Computed properties of MgHfZrO5 (Amm2)

MgHfZrO5 was built from MgHfTiO5 (Amm2; itself made from MgTi2O5 by substitution) by replacing Ti by Zr.

Structure relaxed by PBEsol in the program VASP. Also run on that structure: r2SCAN (VASP). Relaxed separately: the machine-learned potential MACE-MPA-0.

Computing times, on virtual CPUs of a shared server
Method | k-points | One run
PBEsol (VASP) | 3×7×7 | 2.4 min on 6 CPUs
r2SCAN (VASP) | 3×7×7 | 6.8 min on 8 CPUs
MACE-MPA-0 | n/a | under 1 s on 1 CPU
One run is the wall time to compute the 16-atom cell from scratch, at fixed geometry with those k-points, plus any analysis of its bands, orbitals and charges, which differs between methods.

{"space_group": "Amm2 (No. 38)", "abc_angstrom": [10.393, 3.949, 10.309], "angles": [90, 90, 90], "sites": [["O", "4c", 0.3158, 0, 0.3039], ["O", "4c", 0.1805, 0, 0.693], ["O", "4c", 0.3625, 0, 0.05], ["O", "4c", 0.1353, 0, 0.9523], ["O", "2b", 0.5, 0, 0.7711], ["O", "2a", 0, 0, 0.2283], ["Mg", "2b", 0.5, 0, 0.186], ["Mg", "2a", 0, 0, 0.8137], ["Zr", "4c", 0.3173, 0, 0.8637], ["Hf", "4c", 0.181, 0, 0.1376]]}

Hf has 6 O at 1.97 to 2.21 Å; Mg has 6 O at 2.00 to 2.27 Å; Zr has 6 O at 1.98 to 2.26 Å.

Band gap (eV): PBEsol gives 4.49, r2SCAN gives 5.09
Formation energy (eV/atom): PBEsol gives −3.377, MACE-MPA-0 gives −3.403
Volume per atom (Å³): PBEsol gives 13.22, MACE-MPA-0 gives 13.82
Bulk modulus (GPa): MACE-MPA-0 gives 129
Harmonic-mean electron mass (m_e): PBEsol gives 1.868, r2SCAN gives 2.012

In PBEsol the gap is indirect; the valence edge is mainly O p; the conduction edge is mainly Zr d.

At 0 K, MACE-MPA-0 finds no imaginary vibration in a supercell of 64 atoms.